Relaxed structures: WMoS4

In WMoS4, every S atom was replaced by O, Se or Te. Each began in the structure of WMoS4, and the atoms and the lattice relaxed within its symmetry.

WMoSe4 (P-6m2), held on the lattice of WMoS4, relaxed in rev-vdW-DF2 (VASP):
{"group": "P-6m2", "cell": {"a": 3.169, "c": 12.371}, "sites": [["Mo", "1e", "2/3", "1/3", 0], ["Se", "2h", "1/3", "2/3", 0.138], ["Se", "2i", "2/3", "1/3", 0.3608], ["W", "1d", "1/3", "2/3", 0.5]]}
